Relaxed structures: Y3InN4

In Y3InN4, one Y atom in 12 (site 1 of 2) was replaced by Zr, Cd or Sn. All runs used one cell of 32 atoms, in which the atoms and the lattice relaxed.

Y3InN4 (R-3m), relaxed in r2SCAN (VASP):
{"group": "R-3m", "cell": {"a": 3.443, "c": 33.049}, "sites": [["In", "3a", 0, 0, 0], ["N", "6c", 0, 0, 0.1238], ["N", "6c", 0, 0, 0.3734], ["Y", "3b", 0, 0, 0.5], ["Y", "6c", 0, 0, 0.2526]]}

Y3InN4 (R-3m), relaxed in PBEsol (VASP):
{"group": "R-3m", "cell": {"a": 3.422, "c": 32.748}, "sites": [["In", "3a", 0, 0, 0], ["N", "6c", 0, 0, 0.1238], ["N", "6c", 0, 0, 0.3737], ["Y", "3b", 0, 0, 0.5], ["Y", "6c", 0, 0, 0.2526]]}

Zr substituting for Y (site 1 of 2) in Y3InN4 (R-3m), 1 in 12, relaxed in r2SCAN (VASP):
{"group": "R3m", "cell": {"a": 6.844, "c": 33.006}, "sites": [["In", "3a", 0, 0, 0.999], ["In", "9b", 0.1676, 0.3353, 0.3336], ["N", "3a", 0, 0, 0.1235], ["N", "3a", 0, 0, 0.3733], ["N", "3a", 0, 0, 0.627], ["N", "3a", 0, 0, 0.8764], ["N", "9b", 0.0013, 0.5006, 0.6274], ["N", "9b", 0.0129, 0.5065, 0.3751], ["N", "9b", 0.1677, 0.3353, 0.2091], ["N", "9b", 0.1742, 0.3485, 0.455], ["Y", "3a", 0, 0, 0.2525], ["Y", "3a", 0, 0, 0.4999], ["Y", "9b", 0.0004, 0.5002, 0.252], ["Y", "9b", 0.0016, 0.5008, 0.7472], ["Y", "9b", 0.167, 0.3339, 0.8333], ["Zr", "3a", 0, 0, 0.7505]]}

Zr substituting for Y (site 1 of 2) in Y3InN4 (R-3m), 1 in 12, relaxed in PBEsol (VASP):
{"group": "R3m", "cell": {"a": 6.801, "c": 32.721}, "sites": [["In", "3a", 0, 0, 0.0009], ["In", "9b", 0.0018, 0.5009, 0.9997], ["N", "3a", 0, 0, 0.1236], ["N", "3a", 0, 0, 0.3732], ["N", "3a", 0, 0, 0.6265], ["N", "3a", 0, 0, 0.8765], ["N", "9b", 0.002, 0.501, 0.1243], ["N", "9b", 0.0149, 0.5074, 0.8783], ["N", "9b", 0.1673, 0.3346, 0.7062], ["N", "9b", 0.1732, 0.3463, 0.958], ["Y", "3a", 0, 0, 0.5002], ["Y", "3a", 0, 0, 0.7474], ["Y", "9b", 0.0006, 0.5003, 0.5], ["Y", "9b", 0.1668, 0.3337, 0.0814], ["Y", "9b", 0.1675, 0.3349, 0.5861], ["Zr", "3a", 0, 0, 0.2495]]}

Cd substituting for Y (site 1 of 2) in Y3InN4 (R-3m), 1 in 12, spin-polarized, relaxed in r2SCAN (VASP):
{"group": "R3m", "cell": {"a": 6.864, "c": 33.121}, "sites": [["Cd", "3a", 0, 0, 0.7518], ["In", "3a", 0, 0, 0.9986], ["In", "9b", 0.169, 0.3381, 0.334], ["N", "3a", 0, 0, 0.1232], ["N", "3a", 0, 0, 0.3737], ["N", "3a", 0, 0, 0.6259], ["N", "3a", 0, 0, 0.8754], ["N", "9b", 0.0006, 0.5003, 0.6264], ["N", "9b", 0.0018, 0.5009, 0.8764], ["N", "9b", 0.0118, 0.5059, 0.1253], ["N", "9b", 0.1678, 0.3357, 0.7053], ["Y", "3a", 0, 0, 0.2526], ["Y", "3a", 0, 0, 0.5002], ["Y", "9b", 0.0004, 0.5002, 0.2524], ["Y", "9b", 0.0011, 0.5006, 0.4993], ["Y", "9b", 0.167, 0.3341, 0.0804]]}

Cd substituting for Y (site 1 of 2) in Y3InN4 (R-3m), 1 in 12, spin-polarized, relaxed in PBEsol (VASP):
{"group": "R3m", "cell": {"a": 6.822, "c": 32.848}, "sites": [["Cd", "3a", 0, 0, 0.7526], ["In", "3a", 0, 0, 0.9988], ["In", "9b", 0.1694, 0.3387, 0.3341], ["N", "3a", 0, 0, 0.1232], ["N", "3a", 0, 0, 0.374], ["N", "3a", 0, 0, 0.6254], ["N", "3a", 0, 0, 0.8753], ["N", "9b", 0.0001, 0.5001, 0.6261], ["N", "9b", 0.0023, 0.5012, 0.8764], ["N", "9b", 0.013, 0.5065, 0.1256], ["N", "9b", 0.168, 0.336, 0.7053], ["Y", "3a", 0, 0, 0.2527], ["Y", "3a", 0, 0, 0.5], ["Y", "9b", 0.0002, 0.5001, 0.2525], ["Y", "9b", 0.0011, 0.5006, 0.4992], ["Y", "9b", 0.167, 0.3339, 0.0801]]}

Sn substituting for Y (site 1 of 2) in Y3InN4 (R-3m), 1 in 12, relaxed in r2SCAN (VASP):
{"group": "R3m", "cell": {"a": 6.847, "c": 33.073}, "sites": [["In", "3a", 0, 0, 0.9979], ["In", "9b", 0.1683, 0.3367, 0.3336], ["N", "3a", 0, 0, 0.123], ["N", "3a", 0, 0, 0.3735], ["N", "3a", 0, 0, 0.6264], ["N", "3a", 0, 0, 0.876], ["N", "9b", 0.0018, 0.5009, 0.6275], ["N", "9b", 0.0174, 0.5087, 0.3747], ["N", "9b", 0.1671, 0.3342, 0.2092], ["N", "9b", 0.1689, 0.3379, 0.4562], ["Sn", "3a", 0, 0, 0.7508], ["Y", "3a", 0, 0, 0.2525], ["Y", "3a", 0, 0, 0.4999], ["Y", "9b", 0.0008, 0.5004, 0.2518], ["Y", "9b", 0.001, 0.5005, 0.7471], ["Y", "9b", 0.167, 0.334, 0.8333]]}

Sn substituting for Y (site 1 of 2) in Y3InN4 (R-3m), 1 in 12, relaxed in PBEsol (VASP):
{"group": "R3m", "cell": {"a": 6.806, "c": 32.806}, "sites": [["In", "3a", 0, 0, 0.0021], ["In", "9b", 0.0032, 0.5016, 0.9998], ["N", "3a", 0, 0, 0.1241], ["N", "3a", 0, 0, 0.3739], ["N", "3a", 0, 0, 0.6262], ["N", "3a", 0, 0, 0.877], ["N", "9b", 0.0004, 0.5002, 0.1241], ["N", "9b", 0.0028, 0.5014, 0.8769], ["N", "9b", 0.1676, 0.3352, 0.7061], ["N", "9b", 0.1751, 0.3501, 0.9586], ["Sn", "3a", 0, 0, 0.2489], ["Y", "3a", 0, 0, 0.5002], ["Y", "3a", 0, 0, 0.7475], ["Y", "9b", 0.0009, 0.5004, 0.5], ["Y", "9b", 0.1671, 0.3342, 0.0816], ["Y", "9b", 0.1672, 0.3343, 0.5863]]}
